Trigonal ZrSi5C6 from first principles

This crystal was modelled from TiSi5C6 (R3; itself made from SiC by substitution) by replacing Ti by Zr.

How was it computed?
The geometry is from PBE (VASP, 520 eV cutoff) under symmetry constraints. Values from the machine-learned potential PET-OMAD-S follow a separate relaxation.

Computing times, on virtual CPUs of a shared server
Method | k-points | One run
PBE (VASP) | 8×8×8 | 3.1 min on 2 CPUs
PET-OMAD-S | n/a | under 1 s on 1 CPU
One run is the wall time to compute the 12-atom cell from scratch, at fixed geometry with those k-points, plus any analysis of its bands, orbitals and charges, which differs between methods.

The formation energy's elemental references include diamond-cubic C. In PBE, the conduction edge lies off the points of symmetry and was only roughly located, which at times puts the electron mass 10% or more off. In PBE, the valence edge lies off the points of symmetry and was only roughly located, which at times puts the hole mass 10% or more off.

Where are the atoms?
The crystal is trigonal (R3). Its primitive cell in POSCAR format:
ZrSi5C6
1.0
2.7867 1.6089 5.0542
-2.7867 1.6089 5.0542
0 -3.2178 5.0542
C Si Zr
6 5 1
Direct
0.9889 0.7585 0.3778
0.8759 0.8759 0.8759
0.3778 0.9889 0.7585
0.2053 0.2053 0.2053
0.7585 0.3778 0.9889
0.5311 0.5311 0.5311
0.1485 0.8494 0.5006
0.6626 0.6626 0.6626
0.5006 0.1485 0.8494
0.001 0.001 0.001
0.8494 0.5006 0.1485
0.3504 0.3504 0.3504

What is known of its stability?
At 0 K, PET-OMAD-S finds no imaginary vibration at the zone centre.

What does the calculation predict?
Band gap (eV): PBE gives 1.12
Formation energy (eV/atom): PBE gives −0.155, PET-OMAD-S gives −0.138
Volume per atom (Å³): PBE gives 11.33, PET-OMAD-S gives 11.19
Bulk modulus (GPa): PET-OMAD-S gives 193
Harmonic-mean electron mass (m_e): PBE gives 0.489
Harmonic-mean hole mass (m_e): PBE gives 1.11

In PBE the gap is indirect; the valence edge is mainly C p and Zr d; the conduction edge is mainly Zr d. The tight-binding model GFN1-xTB disagrees on the harmonic-mean electron mass, giving 4.013 m_e.